Relaxed structures: Fe2Co2N

Superlattices of Fe2Co2N and Fe2Rh2N were built with (001) interfaces. Each has n planes of Co and then n of Rh, and n was varied. Each stands free: its atoms and lattice relaxed, so the two kinds of layer share one in-plane lattice. The two pure crystals are given unstrained, in the same structure.

Fe2CoRhN (P4/mmm), 2 + 2 superlattice, spin-polarized, relaxed in PBE (VASP):
{"group": "P4/mmm", "cell": {"a": 3.837, "c": 15.299}, "sites": [["Co", "2g", 0, 0, 0.3797], ["Co", "2h", 0.5, 0.5, 0.3809], ["Fe", "2e", 0, 0.5, 0.5], ["Fe", "2f", 0, 0.5, 0], ["Fe", "4i", 0, 0.5, 0.2645], ["N", "1c", 0.5, 0.5, 0], ["N", "1d", 0.5, 0.5, 0.5], ["N", "2h", 0.5, 0.5, 0.2608], ["Rh", "2g", 0, 0, 0.1299], ["Rh", "2h", 0.5, 0.5, 0.1308]]}
